Relaxed structures: W2Mo2SSe7

Biaxial strain was applied to W2Mo2SSe7 in the (0001) plane. Positive strain is tensile. The atoms and the rest of the lattice relaxed, so that the only stress is the imposed one.

W2Mo2SSe7 (P3m1), relaxed in PBE+D3(BJ) (VASP):
{"group": "P3m1", "cell": {"a": 3.262, "c": 25.365}, "sites": [["Mo", "1a", 0, 0, 0.1275], ["Mo", "1a", 0, 0, 0.6236], ["S", "1a", 0, 0, 0.3108], ["Se", "1a", 0, 0, 0.4381], ["Se", "1a", 0, 0, 0.8088], ["Se", "1a", 0, 0, 0.9424], ["Se", "1c", "2/3", "1/3", 0.0613], ["Se", "1c", "2/3", "1/3", 0.1938], ["Se", "1c", "2/3", "1/3", 0.5574], ["Se", "1c", "2/3", "1/3", 0.6899], ["W", "1c", "2/3", "1/3", 0.3709], ["W", "1c", "2/3", "1/3", 0.8755]]}

W2Mo2SSe7 (P3m1), -0.5% biaxial strain in the (0001) plane, relaxed in PBE+D3(BJ) (VASP):
{"group": "P3m1", "cell": {"a": 3.246, "c": 25.415}, "sites": [["Mo", "1a", 0, 0, 0.1276], ["Mo", "1a", 0, 0, 0.6236], ["S", "1a", 0, 0, 0.3107], ["Se", "1a", 0, 0, 0.4382], ["Se", "1a", 0, 0, 0.8087], ["Se", "1a", 0, 0, 0.9425], ["Se", "1c", "2/3", "1/3", 0.0612], ["Se", "1c", "2/3", "1/3", 0.194], ["Se", "1c", "2/3", "1/3", 0.5572], ["Se", "1c", "2/3", "1/3", 0.69], ["W", "1c", "2/3", "1/3", 0.3709], ["W", "1c", "2/3", "1/3", 0.8756]]}

W2Mo2SSe7 (P3m1), -1% biaxial strain in the (0001) plane, relaxed in PBE+D3(BJ) (VASP):
{"group": "P3m1", "cell": {"a": 3.23, "c": 25.466}, "sites": [["Mo", "1a", 0, 0, 0.1276], ["Mo", "1a", 0, 0, 0.6236], ["S", "1a", 0, 0, 0.3106], ["Se", "1a", 0, 0, 0.4383], ["Se", "1a", 0, 0, 0.8086], ["Se", "1a", 0, 0, 0.9426], ["Se", "1c", "2/3", "1/3", 0.0611], ["Se", "1c", "2/3", "1/3", 0.1941], ["Se", "1c", "2/3", "1/3", 0.5571], ["Se", "1c", "2/3", "1/3", 0.6901], ["W", "1c", "2/3", "1/3", 0.3709], ["W", "1c", "2/3", "1/3", 0.8756]]}

W2Mo2SSe7 (P3m1), -1.5% biaxial strain in the (0001) plane, relaxed in PBE+D3(BJ) (VASP):
{"group": "P3m1", "cell": {"a": 3.213, "c": 25.515}, "sites": [["Mo", "1a", 0, 0, 0.1276], ["Mo", "1a", 0, 0, 0.6236], ["S", "1a", 0, 0, 0.3104], ["Se", "1a", 0, 0, 0.4384], ["Se", "1a", 0, 0, 0.8085], ["Se", "1a", 0, 0, 0.9427], ["Se", "1c", "2/3", "1/3", 0.061], ["Se", "1c", "2/3", "1/3", 0.1942], ["Se", "1c", "2/3", "1/3", 0.557], ["Se", "1c", "2/3", "1/3", 0.6902], ["W", "1c", "2/3", "1/3", 0.3709], ["W", "1c", "2/3", "1/3", 0.8756]]}

W2Mo2SSe7 (P3m1), -1.5% biaxial strain in the (0001) plane, other dimensions held, relaxed in PBE+D3(BJ) (VASP):
{"group": "P3m1", "cell": {"a": 3.213, "c": 25.363}, "sites": [["Mo", "1a", 0, 0, 0.1276], ["Mo", "1a", 0, 0, 0.6236], ["S", "1a", 0, 0, 0.3101], ["Se", "1a", 0, 0, 0.4387], ["Se", "1a", 0, 0, 0.8081], ["Se", "1a", 0, 0, 0.943], ["Se", "1c", "2/3", "1/3", 0.0607], ["Se", "1c", "2/3", "1/3", 0.1946], ["Se", "1c", "2/3", "1/3", 0.5566], ["Se", "1c", "2/3", "1/3", 0.6905], ["W", "1c", "2/3", "1/3", 0.3709], ["W", "1c", "2/3", "1/3", 0.8755]]}
